Relaxed structures: Pb2ZrSnO6

Biaxial strain was applied to Pb2ZrSnO6 in the (100) plane. Positive strain is tensile. The atoms and the rest of the lattice relaxed, so that the only stress is the imposed one.

Pb2ZrSnO6 (P4mm), -0.75% biaxial strain in the (100) plane, relaxed in PBEsol (VASP):
{"group": "Pmm2", "cell": {"a": 4.09, "b": 4.142, "c": 8.232}, "sites": [["O", "1b", 0, 0.5, 0.2569], ["O", "1b", 0, 0.5, 0.7537], ["O", "1c", 0.5, 0, 0.2553], ["O", "1c", 0.5, 0, 0.7515], ["O", "1d", 0.5, 0.5, 0.4795], ["O", "1d", 0.5, 0.5, 0.9855], ["Pb", "1a", 0, 0, 0.4377], ["Pb", "1a", 0, 0, 0.9414], ["Sn", "1d", 0.5, 0.5, 0.226], ["Zr", "1d", 0.5, 0.5, 0.7224]]}

Pb2ZrSnO6 (P4mm), -1.5% biaxial strain in the (100) plane, relaxed in PBEsol (VASP):
{"group": "Pmm2", "cell": {"a": 4.059, "b": 4.164, "c": 8.169}, "sites": [["O", "1b", 0, 0.5, 0.2568], ["O", "1b", 0, 0.5, 0.7547], ["O", "1c", 0.5, 0, 0.2537], ["O", "1c", 0.5, 0, 0.7502], ["O", "1d", 0.5, 0.5, 0.479], ["O", "1d", 0.5, 0.5, 0.985], ["Pb", "1a", 0, 0, 0.4387], ["Pb", "1a", 0, 0, 0.9427], ["Sn", "1d", 0.5, 0.5, 0.2261], ["Zr", "1d", 0.5, 0.5, 0.7229]]}

Pb2ZrSnO6 (P4mm), -2.25% biaxial strain in the (100) plane, relaxed in PBEsol (VASP):
{"group": "Pmm2", "cell": {"a": 4.028, "b": 4.185, "c": 8.107}, "sites": [["O", "1b", 0, 0.5, 0.2568], ["O", "1b", 0, 0.5, 0.7557], ["O", "1c", 0.5, 0, 0.2521], ["O", "1c", 0.5, 0, 0.7488], ["O", "1d", 0.5, 0.5, 0.4786], ["O", "1d", 0.5, 0.5, 0.9846], ["Pb", "1a", 0, 0, 0.4398], ["Pb", "1a", 0, 0, 0.944], ["Sn", "1d", 0.5, 0.5, 0.2261], ["Zr", "1d", 0.5, 0.5, 0.7233]]}

Pb2ZrSnO6 (P4mm), -2.25% biaxial strain in the (100) plane, other dimensions held, relaxed in PBEsol (VASP):
{"group": "Pmm2", "cell": {"a": 4.028, "b": 4.121, "c": 8.107}, "sites": [["O", "1b", 0, 0.5, 0.2556], ["O", "1b", 0, 0.5, 0.755], ["O", "1c", 0.5, 0, 0.2525], ["O", "1c", 0.5, 0, 0.7499], ["O", "1d", 0.5, 0.5, 0.4778], ["O", "1d", 0.5, 0.5, 0.984], ["Pb", "1a", 0, 0, 0.4415], ["Pb", "1a", 0, 0, 0.9461], ["Sn", "1d", 0.5, 0.5, 0.2252], ["Zr", "1d", 0.5, 0.5, 0.7222]]}
